Triclinic Cu4Sn2Se3STe2 from first principles

This crystal was derived from Ag2SnSe2Te (Cmc21) by replacing 25% of the Se by S in an ordered pattern, then replacing Ag by Cu.

PBEsol: plane-wave DFT (our DFT code), gave the structure
HSE06: hybrid DFT (our DFT code), relaxed for itself
MACE-MPA-0+D3(BJ): machine-learned potential, relaxed for itself

Computing times, on virtual CPUs of a shared AMD EPYC server
Method | k-points | One run
PBEsol (our DFT code) | 4×4×3 | 2 min on 1 CPU
r2SCAN (our DFT code) | 4×4×3 | 82 s on 1 CPU
r2SCAN0 (our DFT code) | 3×3×3 | 4 min on 2 CPUs
HSE06 (our DFT code) | 3×3×3 | 2.1 min on 2 CPUs
HSE06 (VASP) | 2×2×2 | not given
MACE-MPA-0+D3(BJ) | n/a | 1.2 s on 1 CPU
One run is the wall time to compute the 12-atom cell from scratch, at fixed geometry with those k-points, plus any analysis of its bands, orbitals and charges, which differs between methods. Semilocal runs correct the energies, forces and stresses of r2SCAN0 (our DFT code) and HSE06 (our DFT code) for a coarse k-mesh, and a single run's time leaves them out.

Spin-orbit coupling is left out of the properties listed below, though the crystal holds Te. The formation energy's elemental references include the S8 molecule. The HSE06 k-mesh is coarse, which can put its gap about 0.1 eV off.

The crystal is triclinic (P1). Its primitive cell in fractional coordinates:
a, b, c = 6.981, 6.998, 6.706 Å; α, β, γ = 89.85°, 89.79°, 60.38°
S 0.0314 0.3348 0.3542
Se 0.9669 0.66 0.8503
Se 0.6687 0.9689 0.3532
Se 0.3283 0.0361 0.8506
Cu 0.0237 0.3342 0.0186
Cu 0.9811 0.649 0.4901
Cu 0.6644 0.9751 0.9961
Cu 0.3214 0.041 0.4904
Sn 0.7075 0.3046 0.4548
Sn 0.3012 0.6963 0.9541
Te 0.6994 0.3025 0.8786
Te 0.306 0.6977 0.3774

Property | PBEsol | HSE06 | MACE-MPA-0+D3(BJ)
Band gap (eV) | 0.00 | 0.72 | n/a
Formation energy (eV/atom) | −0.199 | −0.336 | −0.220
Volume per atom (Å³) | 23.73 | 24.70 | 23.87
Bulk modulus (GPa) | 62 | n/a | 59
Harmonic-mean electron mass (m_e) | n/a | 0.096 | n/a
Harmonic-mean hole mass (m_e) | n/a | 0.24 | n/a

It has no band gap in PBEsol.

At 0 K, PBEsol finds no imaginary vibration at the zone centre.